Relaxed structures: Ge2BiAsTe5

The Ge and Bi atoms of Ge2BiAsTe5 were arranged in different patterns on the sites that they share. All patterns used one cell of 18 atoms with 6 of these sites, and the atoms and the lattice relaxed.

Ge2BiAsTe5 (P3m1), P3m1 order with 20% unlike pairs, relaxed in rev-vdW-DF2 (Quantum ESPRESSO):
{"group": "P3m1", "cell": {"a": 4.236, "c": 16.994}, "sites": [["As", "1a", 0, 0, 0.8155], ["Bi", "1a", 0, 0, 0.1781], ["Ge", "1b", "1/3", "2/3", 0.6093], ["Ge", "1c", "2/3", "1/3", 0.4049], ["Te", "1a", 0, 0, 0.5054], ["Te", "1b", "1/3", "2/3", 0.3045], ["Te", "1b", "1/3", "2/3", 0.9046], ["Te", "1c", "2/3", "1/3", 0.0704], ["Te", "1c", "2/3", "1/3", 0.7073]]}

Ge2BiAsTe5 (P3m1), P3m1 order with 40% unlike pairs, relaxed in rev-vdW-DF2 (Quantum ESPRESSO):
{"group": "P3m1", "cell": {"a": 4.235, "c": 17.037}, "sites": [["As", "1c", "2/3", "1/3", 0.1735], ["Bi", "1a", 0, 0, 0.607], ["Ge", "1b", "1/3", "2/3", 0.3799], ["Ge", "1c", "2/3", "1/3", 0.8418], ["Te", "1a", 0, 0, 0.2838], ["Te", "1a", 0, 0, 0.9267], ["Te", "1b", "1/3", "2/3", 0.0854], ["Te", "1b", "1/3", "2/3", 0.717], ["Te", "1c", "2/3", "1/3", 0.485]]}

Ge2BiAsTe5 (P3m1), P3m1 order with 30% unlike pairs, relaxed in rev-vdW-DF2 (Quantum ESPRESSO):
{"group": "P3m1", "cell": {"a": 4.234, "c": 34.123}, "sites": [["As", "1a", 0, 0, 0.4153], ["As", "1a", 0, 0, 0.917], ["Bi", "1b", "1/3", "2/3", 0.8021], ["Bi", "1c", "2/3", "1/3", 0.1984], ["Ge", "1a", 0, 0, 0.0805], ["Ge", "1a", 0, 0, 0.5798], ["Ge", "1b", "1/3", "2/3", 0.3121], ["Ge", "1c", "2/3", "1/3", 0.6853], ["Te", "1a", 0, 0, 0.259], ["Te", "1a", 0, 0, 0.7466], ["Te", "1b", "1/3", "2/3", 0.1431], ["Te", "1b", "1/3", "2/3", 0.4591], ["Te", "1b", "1/3", "2/3", 0.6426], ["Te", "1b", "1/3", "2/3", 0.9611], ["Te", "1c", "2/3", "1/3", 0.0381], ["Te", "1c", "2/3", "1/3", 0.3598], ["Te", "1c", "2/3", "1/3", 0.5377], ["Te", "1c", "2/3", "1/3", 0.8625]]}

Ge2BiAsTe5 (P3m1), P3m1 order with 10% unlike pairs, relaxed in rev-vdW-DF2 (Quantum ESPRESSO):
{"group": "P3m1", "cell": {"a": 4.238, "c": 33.705}, "sites": [["As", "1b", "1/3", "2/3", 0.4012], ["As", "1b", "1/3", "2/3", 0.9255], ["Bi", "1a", 0, 0, 0.7042], ["Bi", "1b", "1/3", "2/3", 0.5758], ["Ge", "1a", 0, 0, 0.1906], ["Ge", "1b", "1/3", "2/3", 0.0855], ["Ge", "1c", "2/3", "1/3", 0.2955], ["Ge", "1c", "2/3", "1/3", 0.8199], ["Te", "1a", 0, 0, 0.0415], ["Te", "1a", 0, 0, 0.3521], ["Te", "1a", 0, 0, 0.5217], ["Te", "1a", 0, 0, 0.8653], ["Te", "1b", "1/3", "2/3", 0.2496], ["Te", "1b", "1/3", "2/3", 0.7622], ["Te", "1c", "2/3", "1/3", 0.1458], ["Te", "1c", "2/3", "1/3", 0.4492], ["Te", "1c", "2/3", "1/3", 0.6454], ["Te", "1c", "2/3", "1/3", 0.969]]}
